Monoclinic MgZnGe2O6 from first principles

MgZnGe2O6 was modelled from MgSiO3 (C2/m; itself made from Ga2O3 by substitution) by replacing 50% of the Mg by Zn in an ordered pattern, then replacing Si by Ge.

VASP relaxed the cell in PBEsol, with PBE PAW potentials (O, Mg, Zn, Ge_d), a 520 eV cutoff, Gaussian smearing of 0.02 eV. That geometry also served for r2SCAN (VASP). A copy was also relaxed with the machine-learned potential MACE-MPA-0.

Computing times, on virtual CPUs of a shared server
Method | k-points | One run
PBEsol (VASP) | 9×5×9 | 3.9 min on 2 CPUs
r2SCAN (VASP) | 9×5×9 | 4.5 min on 6 CPUs
MACE-MPA-0 | n/a | under 1 s on 1 CPU
One run is the wall time to compute the 10-atom cell from scratch, at fixed geometry with those k-points, plus any analysis of its bands, orbitals and charges, which differs between methods.

Property | Method and value
Band gap (eV) | PBEsol gives 1.77, r2SCAN gives 2.43
Formation energy (eV/atom) | PBEsol gives −1.935, MACE-MPA-0 gives −1.996
Volume per atom (Å³) | PBEsol gives 10.99, MACE-MPA-0 gives 11.51
Bulk modulus (GPa) | MACE-MPA-0 gives 112
Harmonic-mean electron mass (m_e) | PBEsol gives 0.295, r2SCAN gives 0.322

In PBEsol the gap is direct; the valence edge is mainly O p and Zn d; the conduction edge is mainly O s and Ge s.

At 0 K, MACE-MPA-0 finds no imaginary vibration in a supercell of 20 atoms.

{"space_group": "Cm (No. 8)", "abc_angstrom": [12.741, 3.038, 5.8], "angles": [90, 101.83, 90], "sites": [["O", "2a", 0.5157, 0, 0.7479], ["O", "2a", 0.4859, 0, 0.2517], ["O", "2a", 0.8287, 0, 0.4224], ["O", "2a", 0.169, 0, 0.5725], ["O", "2a", 0.1566, 0, 0.0924], ["O", "2a", 0.8422, 0, 0.9092], ["Zn", "2a", 0.3405, 0, 0.6809], ["Mg", "2a", 0.6598, 0, 0.3211], ["Ge", "2a", 0.9054, 0, 0.2031], ["Ge", "2a", 0.0962, 0, 0.7987]]}